Relaxed structures: HfZr2TiO8

In HfZr2TiO8, every O atom was replaced by S or Se. Each began in the structure of HfZr2TiO8, and the atoms and the lattice relaxed within its symmetry.

HfZr2TiS8 (P-42m), unstable to distortion according to a learned potential, relaxed in PBE (VASP):
{"group": "P-42m", "cell": {"a": 6.27, "c": 6.155}, "sites": [["Hf", "1b", 0.5, 0.5, 0.5], ["S", "4n", 0.2101, 0.2101, 0.2684], ["S", "4n", 0.2989, 0.2989, 0.7859], ["Ti", "1c", 0, 0, 0.5], ["Zr", "2e", 0, 0.5, 0]]}
